Relaxed structures: InGaO3

One point defect at a time was put into InGaO3: O vacancy; In vacancy; In interstitial. The perfect cell has 40 atoms. Its lattice was held, and the atoms relaxed.

A neutral O vacancy in InGaO3 (R-3), 40-atom cell, relaxed in PBE:
39
Lattice="0 -6.1173 4.7668 -5.2977 -3.0587 -4.7668 5.2977 -3.0587 -4.7668" pbc="T T T"
Ga -0.035 -6.099 -7.416
O -0.871 -7.452 -6.043
O 1.598 -6.232 -6.02
O -0.693 -4.702 -6.019
In 0.01 -9.21 -5.154
In -2.65 -4.616 -5.211
In 2.678 -4.584 -5.182
In 0.007 -6.13 -4.368
O 0.732 -10.611 -3.485
O -1.57 -9.086 -3.49
O 0.872 -7.864 -3.494
O -1.953 -6.022 -3.507
O 3.354 -6.032 -3.532
O -4.241 -4.475 -3.515
O 1.054 -4.49 -3.49
O 3.506 -3.251 -3.509
O -1.711 -3.334 -3.375
Ga 0.094 -2.971 -2.699
Ga -2.621 -7.671 -2.588
Ga 2.638 -7.657 -2.622
Ga -2.758 -4.615 -2.196
Ga 0.007 -9.169 -2.119
Ga 2.666 -4.621 -2.143
O 1.926 -6.228 -1.288
O 1.569 -3.203 -1.271
O -0.672 -1.721 -1.25
O -3.524 -8.976 -1.206
O 1.756 -8.978 -1.243
O -1.068 -7.764 -1.231
O 4.233 -7.769 -1.249
O -3.324 -6.205 -1.227
In -0.194 -5.818 -0.699
In 2.588 -7.593 0.372
In 0.032 -3.097 0.445
In -2.592 -7.679 0.457
O 0.693 -7.498 1.267
O -1.599 -6.014 1.304
O 0.933 -4.781 1.349
Ga 0.013 -6.101 2.573

A neutral In vacancy in InGaO3 (R-3), 40-atom cell, spin-polarized, relaxed in PBE:
{"group": "R3", "cell": {"a": 10.595, "c": 14.3}, "sites": [["Ga", "3a", 0, 0, 0.146], ["Ga", "3a", 0, 0, 0.8377], ["Ga", "9b", 0.0049, 0.5021, 0.1479], ["Ga", "9b", 0.006, 0.5012, 0.8504], ["In", "3a", 0, 0, 0.3607], ["In", "9b", 0.0034, 0.5012, 0.6389], ["In", "9b", 0.0181, 0.5067, 0.3614], ["O", "9b", 0.0081, 0.318, 0.5812], ["O", "9b", 0.0083, 0.8558, 0.2447], ["O", "9b", 0.0127, 0.805, 0.5747], ["O", "9b", 0.0176, 0.1785, 0.0887], ["O", "9b", 0.021, 0.6784, 0.0856], ["O", "9b", 0.1583, 0.4774, 0.0897], ["O", "9b", 0.1632, 0.02, 0.7613], ["O", "9b", 0.1772, 0.1536, 0.9147]]}

A neutral In interstitial in InGaO3 (R-3), 40-atom cell, relaxed in PBE:
{"group": "R-3", "cell": {"a": 10.595, "c": 14.3}, "sites": [["Ga", "6c", 0, 0, 0.1855], ["Ga", "18f", 0.002, 0.4964, 0.8512], ["In", "3a", 0, 0, 0], ["In", "6c", 0, 0, 0.3991], ["In", "18f", 0.0146, 0.5051, 0.3644], ["O", "18f", 0.0042, 0.3581, 0.2452], ["O", "18f", 0.0045, 0.1607, 0.0958], ["O", "18f", 0.0142, 0.804, 0.5782], ["O", "18f", 0.0323, 0.8679, 0.2583]]}
